Na2LiSbS4 (P-42m)

Na2LiSbS4 was derived from Na2LiTaS4 (P-42m) by replacing Ta by Sb.

Structure relaxed by r2SCAN in our DFT code. Also run on that structure: the hybrid DSH+SOC (our DFT code). Relaxed separately: the hybrid HSE06 (VASP) and PBEsol (our DFT code).

Computing times, on virtual CPUs of a shared AMD EPYC server
Method | k-points | One run
r2SCAN (our DFT code) | 4×4×4 | 41 s on 1 CPU
PBEsol (our DFT code) | 4×4×4 | 21 s on 1 CPU
r2SCAN+rVV10 (VASP) | 4×4×4 | not given
TM (VASP) | 4×4×4 | not given
DSH+SOC (our DFT code) | 2×2×2 | 2.2 min on 2 CPUs
HSE06 (VASP) | 3×3×3 | not given
One run is the wall time to compute the 8-atom cell from scratch, at fixed geometry with those k-points, plus any analysis of its bands, orbitals and charges, which differs between methods. One run of DSH+SOC (our DFT code) leaves out the run for its permittivity. Semilocal runs correct the energies, forces and stresses of HSE06 (VASP) for a coarse k-mesh, and a single run's time leaves them out.

The formation energy's elemental references include the S8 molecule. DSH is the doubly screened hybrid on PBE, with full exact exchange at short range, a share 1/ε∞ at long range, and a range that follows from the valence electrons' density. By the cell's electronic permittivity in r2SCAN, 1/ε∞ is 40.8%. The HSE06 k-mesh is coarse, which can put its gap about 0.05 eV off.

Property | Method and value
Band gap (eV) | r2SCAN gives 3.17, HSE06 gives 3.96, PBEsol gives 2.69, DSH+SOC gives 6.07
Formation energy (eV/atom) | r2SCAN gives −0.910, HSE06 gives −0.848, PBEsol gives −0.746
Volume per atom (Å³) | r2SCAN gives 36.72, HSE06 gives 37.19, PBEsol gives 36.46
Mean static permittivity | r2SCAN gives 3.5, PBEsol gives 3.7
Bulk modulus (GPa) | PBEsol gives 8
Harmonic-mean electron mass (m_e) | r2SCAN gives 0.850, HSE06 gives 0.690, PBEsol gives 0.843
Mean electronic permittivity | r2SCAN gives 2.45, PBEsol gives 2.57
Shear modulus (GPa) | PBEsol gives 4
Debye temperature from elasticity (K) | PBEsol gives 155

In r2SCAN the gap is indirect; the valence edge is mainly S p.

At 0 K, r2SCAN finds no imaginary vibration at the zone centre, though optB86b-vdW in the program VASP finds it unstable, with imaginary vibration at the zone centre (down to 34i cm⁻¹).

{"space_group": "P-42m (No. 111)", "abc_angstrom": [6.883, 6.883, 6.2], "angles": [90, 90, 90], "sites": [["Li", "1b", 0.5, 0.5, 0.5], ["Na", "2e", 0, 0.5, 0], ["S", "4n", 0.3072, 0.6928, 0.2243], ["Sb", "1d", 0.5, 0.5, 0]]}

Na has 4 S at 2.86 and 2 Sb at 3.44 Å; Li has 4 S at 2.54 and 2 Sb at 3.10 Å.